Triclinic HoMn6S8 from first principles

The starting structure is that of SmMo6Se8 (R-3), with Sm replaced by Ho, Mo replaced by Mn, and Se replaced by S.

Method
VASP relaxed the atoms and the lattice in PBE, with PBE PAW potentials (S, Mn_pv, Ho_3), a 520 eV cutoff, Gaussian smearing of 0.05 eV and 4×4×4 k-points along the computed cell's own vectors. The spins are collinear and spin–orbit coupling is left out, so no moment has an orbital part. An atom's moment is the part within a sphere round it, so the atoms' moments needn't add up to the cell's. In a test, such moments on V to Ni lay typically 0.2 to 0.4 μB from measured ordered moments. In a test, a search of spin orders like the one below ended with antiparallel spins for three in four known antiferromagnets, and with parallel ones for seven in eight ferromagnets.

Computing times, on virtual CPUs of a shared Intel Xeon server
Method | k-points | Work | Runs | Total CPU time
PBE (VASP) | 4×4×4 | 1 cell of 15 atoms, relaxed | 13 | 15 h
A total includes any relaxation, mostly from another method's geometry, and further runs for band edges, spin states, other properties or references, whose cells and meshes can differ.

The relaxed crystal lies within 0.1 Å of the higher symmetry P-1. In a test of crystals so near a higher symmetry, about one in twenty had stopped over 1 meV per atom short of its minimum. The 4f electrons of Ho are frozen in the core, as in Ho³⁺, so no computed moment includes theirs. By Hund's rules the free ion has 10 μB, from spin and orbit together, and a crystal's field can lower that. The PBE formation energy is against the pure elements, each relaxed by the same method. It includes the fitted corrections of Wang et al. (2021) that the Materials Project uses: −0.503 eV for each S. In a test on known compounds, such values lay typically 0.05 eV per atom from measured enthalpies, and over 0.18 in one case of ten. It doesn't show whether the crystal is stable against other compounds.

Structure
The crystal is triclinic, P1 (No. 1), with a = 6.193 Å, b = 6.197 Å, c = 6.221 Å, α = 91.6°, β = 90.6°, γ = 90.4°. These and the sites are of the conventional cell, and the computed one has 15 atoms.

Element | Site | Position | Spin moment in PBE, without the 4f electrons of Ho (μB)
S | 1a | 0.7522, 0.2536, 0.7543 | −0.02
S | 1a | 0.2474, 0.7465, 0.2460 | −0.02
S | 1a | 0.6305, 0.7507, 0.8737 | −0.02
S | 1a | 0.2584, 0.1314, 0.6222 | 0.01
S | 1a | 0.8633, 0.3728, 0.2596 | −0.02
S | 1a | 0.3695, 0.2494, 0.1267 | −0.02
S | 1a | 0.7412, 0.8686, 0.3779 | 0.01
S | 1a | 0.1365, 0.6269, 0.7407 | −0.02
Mn | 1a | 0.5812, 0.2154, 0.4347 | 2.26
Mn | 1a | 0.7863, 0.5661, 0.5855 | 2.27
Mn | 1a | 0.4323, 0.4099, 0.8050 | −2.16
Mn | 1a | 0.4187, 0.7847, 0.5656 | 2.26
Mn | 1a | 0.2134, 0.4340, 0.4146 | 2.27
Mn | 1a | 0.5675, 0.5900, 0.1955 | −2.16
Ho | 1a | 0.0015, 0.9999, 0.9981 | 0.04

Results
Net spin moment of the 15-atom cell, without the 4f electrons of Ho: PBE gives 4.83 μB
Formation energy: PBE gives −1.017 eV/atom
Volume: PBE gives 15.91 Å³ per atom

In PBE the state given has antiparallel spins that don't cancel, and no gap or one of under 0.1 eV. Its spins started with sizes of 5 μB on Mn. The crystal was first relaxed from a start with parallel spins, and two other patterns of signs were then tried at that geometry. The lower lay 10 meV per atom of Mn below the first state, so it was relaxed in its turn and is the one given. The first had parallel spins, with a net moment of 3.78 μB for this cell. An order that wasn't tried may lie lower. The relaxation kept the symmetry of the atoms and their starting spins. Any distortions of under 0.02 Å were then averaged out. The crystal started in the space group R-3 and ended in P1. That change may belong to this one state at 0 K, and need not be seen in a sample.